Crystal record: CoSnPb (Ima2)

CoSnPb was derived from CoSn2 (I4/mcm) by replacing 50% of the Sn by Pb in an ordered pattern.

How was it computed?
r2SCAN: meta-GGA DFT (our DFT code), gave the structure
HSE06: hybrid DFT (our DFT code), relaxed for itself
PBEsol: plane-wave DFT (our DFT code), relaxed for itself
PET-OMat-S: machine-learned potential, relaxed for itself

Computing times, on virtual CPUs of a shared AMD EPYC server
Method | k-points | One run
r2SCAN (our DFT code) | 9×9×9 | 2 min on 1 CPU
r2SCAN (VASP) | 9×9×9 | not given
PBEsol (our DFT code) | 9×9×9 | 75 s on 1 CPU
r2SCAN (our DFT code, second run) | 9×9×9 | 70 s on 1 CPU
SCAN+rVV10 (VASP) | 9×9×9 | not given
HSE06 (our DFT code) | 7×7×7 | 64 s on 6 CPUs
HISS (our DFT code) | 7×7×7 | 71 s on 6 CPUs
PET-OMat-S | n/a | under 1 s on 1 CPU
One run is the wall time to compute the 6-atom cell from scratch, at fixed geometry with those k-points, plus any analysis of its bands, orbitals and charges, which differs between methods.

The properties listed below are for a state with no moment on Co. HSE06 tends to make a metal's bands too wide and its moments too large, so a GGA is often nearer to measurement. The density of states is a broadened average over interpolated bands, and can be 20% or more from the value at the Fermi level itself.

Where are the atoms?
The crystal is orthorhombic (Ima2). Its primitive cell in extended XYZ format, in Å:
6
Lattice="-3.2265 3.2338 2.7809 3.2265 -3.2338 2.7809 3.2265 3.2338 -2.7809" pbc="T T T"
Co 3.168 3.234 -1.39
Co 3.168 3.234 1.39
Sn 1.11 4.359 0
Sn 1.11 2.109 2.781
Pb 2.175 -1.052 2.781
Pb 2.175 1.052 0

What is known of its stability?
At 0 K, r2SCAN finds no imaginary vibration at the zone centre, though the hybrid HISS in our DFT code finds almost no stiffness against one strain. In r2SCAN it is unstable against its elements.

What does the calculation predict?
Formation energy (eV/atom): r2SCAN gives 0.277, HSE06 gives 0.374, PBEsol gives 0.085, PET-OMat-S gives 0.147
Volume per atom (Å³): r2SCAN gives 19.34, HSE06 gives 18.98, PBEsol gives 18.95, PET-OMat-S gives 19.97
Bulk modulus (GPa): PBEsol gives 102, PET-OMat-S gives 74
Density of states within 0.4 eV of E_F (states/eV per atom): r2SCAN gives 0.65, HSE06 gives 0.41, PBEsol gives 0.71
Shear modulus (GPa): PBEsol gives 47, PET-OMat-S gives 37
Debye temperature from elasticity (K): PBEsol gives 256, PET-OMat-S gives 227

It has no band gap in r2SCAN, and the states at the Fermi level are mainly Co d. It has none in HSE06 or HISS either.